Relaxed structures: SrPbBr2I2

Sheets with different numbers of (100) layers were taken from layered SrPbBr2I2, stacked as in the bulk. Indices refer to the conventional cell of the ordered crystal (C2/m). Each sheet stands free in vacuum, and its atoms and in-plane lattice relaxed.

SrPbBr2I2 (C2/m), relaxed in PBE+D3(BJ) (VASP):
{"group": "C2/m", "cell": {"a": 13.689, "b": 4.569, "c": 7.924, "beta": 98.79}, "sites": [["Br", "4i", 0.1164, 0.5, 0.8629], ["I", "4i", 0.1396, 0, 0.3657], ["Pb", "2a", 0, 0, 0], ["Sr", "2d", 0, 0.5, 0.5]]}

A sheet of SrPbBr2I2 (C2/m), 1 layer, relaxed in PBE+D3(BJ) (VASP):
6
Lattice="7.8653 0 0 0 4.5645 0 0 0 16.7765" pbc="T T F"
I 2.604 0 6.457
Br 6.541 2.282 6.809
Pb 0 0 8.388
Sr 3.933 2.282 8.388
Br 1.325 2.282 9.968
I 5.262 0 10.32

A sheet of SrPbBr2I2 (C2/m), 2 layers, relaxed in PBE+D3(BJ) (VASP):
12
Lattice="7.8905 0 0 0 4.5648 0 0 0 23.5408" pbc="T T F"
I 2.614 0 6.438
Br 6.548 2.282 6.799
Pb 0 0 8.363
Sr 3.929 2.282 8.372
Br 1.312 2.282 9.955
I 5.296 0 10.263
I 3.636 2.282 13.278
Br 7.621 0 13.585
Sr 5.004 0 15.168
Pb 1.042 2.282 15.178
Br 2.385 0 16.741
I 6.319 2.282 17.103
